Relaxed structures: Li2TaNbO6

A uniaxial stress strained Li2TaNbO6 along [11-20]. Positive strain is tensile. Indices refer to the conventional cell of the ordered crystal (R-3). The atoms and the rest of the lattice relaxed, so that the only stress is the imposed one.

Li2TaNbO6 (R-3), -3% uniaxial strain along [11-20], relaxed in PBE (VASP):
{"group": "P-1", "cell": {"a": 5.054, "b": 5.188, "c": 5.497, "alpha": 90.56, "beta": 117.28, "gamma": 119.14}, "sites": [["Li", "2i", 0.4388, 0.7166, 0.1545], ["Nb", "1a", 0, 0, 0], ["O", "2i", 0.1172, 0.7424, 0.243], ["O", "2i", 0.1314, 0.8726, 0.7556], ["O", "2i", 0.497, 0.3725, 0.2396], ["Ta", "1g", 0, 0.5, 0.5]]}

Li2TaNbO6 (R-3), -1.5% uniaxial strain along [11-20], relaxed in PBE (VASP):
{"group": "P-1", "cell": {"a": 5.132, "b": 5.198, "c": 5.504, "alpha": 90.27, "beta": 117.75, "gamma": 119.58}, "sites": [["Li", "2i", 0.4422, 0.7198, 0.1615], ["Nb", "1a", 0, 0, 0], ["O", "2i", 0.1153, 0.7427, 0.243], ["O", "2i", 0.1292, 0.8714, 0.7563], ["O", "2i", 0.4987, 0.3714, 0.2412], ["Ta", "1g", 0, 0.5, 0.5]]}

Li2TaNbO6 (R-3), +1.5% uniaxial strain along [11-20], relaxed in PBE (VASP):
{"group": "P-1", "cell": {"a": 5.224, "b": 5.224, "c": 5.478, "alpha": 62.0, "beta": 62.03, "gamma": 60.82}, "sites": [["Li", "2i", 0.2742, 0.2767, 0.1744], ["Nb", "1a", 0, 0, 0], ["O", "2i", 0.1323, 0.3676, 0.7571], ["O", "2i", 0.2567, 0.8674, 0.2448], ["O", "2i", 0.3677, 0.7434, 0.7577], ["Ta", "1h", 0.5, 0.5, 0.5]]}

Li2TaNbO6 (R-3), +3% uniaxial strain along [11-20], relaxed in PBE (VASP):
{"group": "P-1", "cell": {"a": 5.239, "b": 5.239, "c": 5.446, "alpha": 62.26, "beta": 62.2, "gamma": 61.61}, "sites": [["Li", "2i", 0.2761, 0.272, 0.1793], ["Nb", "1a", 0, 0, 0], ["O", "2i", 0.1355, 0.7438, 0.7535], ["O", "2i", 0.2562, 0.6347, 0.2416], ["O", "2i", 0.3646, 0.1351, 0.7575], ["Ta", "1h", 0.5, 0.5, 0.5]]}

Li2TaNbO6 (R-3), +3% uniaxial strain along [11-20], other dimensions held, relaxed in PBE (VASP):
{"group": "P-1", "cell": {"a": 5.249, "b": 5.249, "c": 5.511, "alpha": 62.02, "beta": 62.02, "gamma": 61.48}, "sites": [["Li", "2i", 0.2757, 0.2767, 0.1742], ["Nb", "1a", 0, 0, 0], ["O", "2i", 0.1385, 0.741, 0.7569], ["O", "2i", 0.2547, 0.6372, 0.2439], ["O", "2i", 0.3646, 0.1351, 0.7576], ["Ta", "1h", 0.5, 0.5, 0.5]]}
